Relaxed structures: ScVPSb

Shear strain was applied to ScVPSb between [0001] and [11-20]. The strain is the decrease of the right angle between them, in hundredths of a radian. Indices refer to the conventional cell of the ordered crystal (P63mc). Only the atoms relaxed in the strained cells.

ScVPSb (P63mc), +1.12% shear strain between [0001] and [11-20], relaxed in PBE (Quantum ESPRESSO):
{"group": "Cc", "cell": {"a": 3.633, "b": 6.293, "c": 13.075, "beta": 90.64}, "sites": [["P", "4a", 0.4995, 0.5, 0.5126], ["Sb", "4a", 0.0014, 0.3334, 0.237], ["Sc", "4a", 0.4985, 0.1666, 0.4012], ["V", "4a", 0.0006, 0.3333, 0.5993]]}

ScVPSb (P63mc), +2.25% shear strain between [0001] and [11-20], relaxed in PBE (Quantum ESPRESSO):
{"group": "Cc", "cell": {"a": 3.633, "b": 6.293, "c": 13.076, "beta": 91.29}, "sites": [["P", "4a", 0.499, 0.4998, 0.5126], ["Sb", "4a", 0.0029, 0.3337, 0.2369], ["Sc", "4a", 0.4969, 0.1665, 0.4013], ["V", "4a", 0.0012, 0.3331, 0.5992]]}

ScVPSb (P63mc), +3.38% shear strain between [0001] and [11-20], relaxed in PBE (Quantum ESPRESSO):
{"group": "Cc", "cell": {"a": 3.634, "b": 6.293, "c": 13.077, "beta": 91.94}, "sites": [["P", "4a", 0.4984, 0.4995, 0.5126], ["Sb", "4a", 0.0044, 0.3342, 0.2369], ["Sc", "4a", 0.4953, 0.1664, 0.4014], ["V", "4a", 0.0019, 0.3328, 0.5992]]}
